Relaxed structures: Sc4As3Se

In Sc4As3Se, one Se atom in 4 was replaced by P, Cl or Br. All runs used one cell of 32 atoms, in which the atoms and the lattice relaxed.

Sc4As3Se (Pm-3m), relaxed in r2SCAN (VASP):
{"group": "Pm-3m", "cell": {"a": 5.474}, "sites": [["As", "3d", 0, 0, 0.5], ["Sc", "1a", 0, 0, 0], ["Sc", "3c", 0, 0.5, 0.5], ["Se", "1b", 0.5, 0.5, 0.5]]}

Sc4As3Se (Pm-3m), relaxed in PBEsol (VASP):
{"group": "Pm-3m", "cell": {"a": 5.41}, "sites": [["As", "3d", 0, 0, 0.5], ["Sc", "1a", 0, 0, 0], ["Sc", "3c", 0, 0.5, 0.5], ["Se", "1b", 0.5, 0.5, 0.5]]}

Sc4As3Se (Pm-3m), relaxed in SG4 (VASP):
{"group": "Pm-3m", "cell": {"a": 5.404}, "sites": [["As", "3d", 0, 0, 0.5], ["Sc", "1a", 0, 0, 0], ["Sc", "3c", 0, 0.5, 0.5], ["Se", "1b", 0.5, 0.5, 0.5]]}

P substituting for Se in Sc4As3Se (Pm-3m), 1 in 4, relaxed in r2SCAN (VASP):
{"group": "Im-3m", "cell": {"a": 10.935}, "sites": [["As", "24h", 0, 0.2503, 0.2503], ["P", "2a", 0, 0, 0], ["Sc", "8c", 0.25, 0.25, 0.25], ["Sc", "12d", 0, 0.25, 0.5], ["Sc", "12e", 0, 0, 0.2421], ["Se", "6b", 0, 0, 0.5]]}

P substituting for Se in Sc4As3Se (Pm-3m), 1 in 4, relaxed in PBEsol (VASP):
{"group": "Im-3m", "cell": {"a": 10.806}, "sites": [["As", "24h", 0, 0.2503, 0.2503], ["P", "2a", 0, 0, 0], ["Sc", "8c", 0.25, 0.25, 0.25], ["Sc", "12d", 0, 0.25, 0.5], ["Sc", "12e", 0, 0, 0.2427], ["Se", "6b", 0, 0, 0.5]]}

P substituting for Se in Sc4As3Se (Pm-3m), 1 in 4, relaxed in SG4 (VASP):
{"group": "Im-3m", "cell": {"a": 10.793}, "sites": [["As", "24h", 0, 0.2503, 0.2503], ["P", "2a", 0, 0, 0], ["Sc", "8c", 0.25, 0.25, 0.25], ["Sc", "12d", 0, 0.25, 0.5], ["Sc", "12e", 0, 0, 0.2428], ["Se", "6b", 0, 0, 0.5]]}

Cl substituting for Se in Sc4As3Se (Pm-3m), 1 in 4, relaxed in r2SCAN (VASP):
{"group": "Im-3m", "cell": {"a": 10.936}, "sites": [["As", "24h", 0, 0.249, 0.249], ["Cl", "2a", 0, 0, 0], ["Sc", "8c", 0.25, 0.25, 0.25], ["Sc", "12d", 0, 0.25, 0.5], ["Sc", "12e", 0, 0, 0.2561], ["Se", "6b", 0, 0, 0.5]]}

Cl substituting for Se in Sc4As3Se (Pm-3m), 1 in 4, relaxed in PBEsol (VASP):
{"group": "Im-3m", "cell": {"a": 10.806}, "sites": [["As", "24h", 0, 0.2492, 0.2492], ["Cl", "2a", 0, 0, 0], ["Sc", "8c", 0.25, 0.25, 0.25], ["Sc", "12d", 0, 0.25, 0.5], ["Sc", "12e", 0, 0, 0.255], ["Se", "6b", 0, 0, 0.5]]}

Cl substituting for Se in Sc4As3Se (Pm-3m), 1 in 4, relaxed in SG4 (VASP):
{"group": "Im-3m", "cell": {"a": 10.794}, "sites": [["As", "24h", 0, 0.2492, 0.2492], ["Cl", "2a", 0, 0, 0], ["Sc", "8c", 0.25, 0.25, 0.25], ["Sc", "12d", 0, 0.25, 0.5], ["Sc", "12e", 0, 0, 0.2549], ["Se", "6b", 0, 0, 0.5]]}

Br substituting for Se in Sc4As3Se (Pm-3m), 1 in 4, relaxed in r2SCAN (VASP):
{"group": "Im-3m", "cell": {"a": 10.961}, "sites": [["As", "24h", 0, 0.2492, 0.2492], ["Br", "2a", 0, 0, 0], ["Sc", "8c", 0.25, 0.25, 0.25], ["Sc", "12d", 0, 0.25, 0.5], ["Sc", "12e", 0, 0, 0.2591], ["Se", "6b", 0, 0, 0.5]]}

Br substituting for Se in Sc4As3Se (Pm-3m), 1 in 4, relaxed in PBEsol (VASP):
{"group": "Im-3m", "cell": {"a": 10.832}, "sites": [["As", "24h", 0, 0.2493, 0.2493], ["Br", "2a", 0, 0, 0], ["Sc", "8c", 0.25, 0.25, 0.25], ["Sc", "12d", 0, 0.25, 0.5], ["Sc", "12e", 0, 0, 0.2584], ["Se", "6b", 0, 0, 0.5]]}

Br substituting for Se in Sc4As3Se (Pm-3m), 1 in 4, relaxed in SG4 (VASP):
{"group": "Im-3m", "cell": {"a": 10.818}, "sites": [["As", "24h", 0, 0.2493, 0.2493], ["Br", "2a", 0, 0, 0], ["Sc", "8c", 0.25, 0.25, 0.25], ["Sc", "12d", 0, 0.25, 0.5], ["Sc", "12e", 0, 0, 0.2582], ["Se", "6b", 0, 0, 0.5]]}
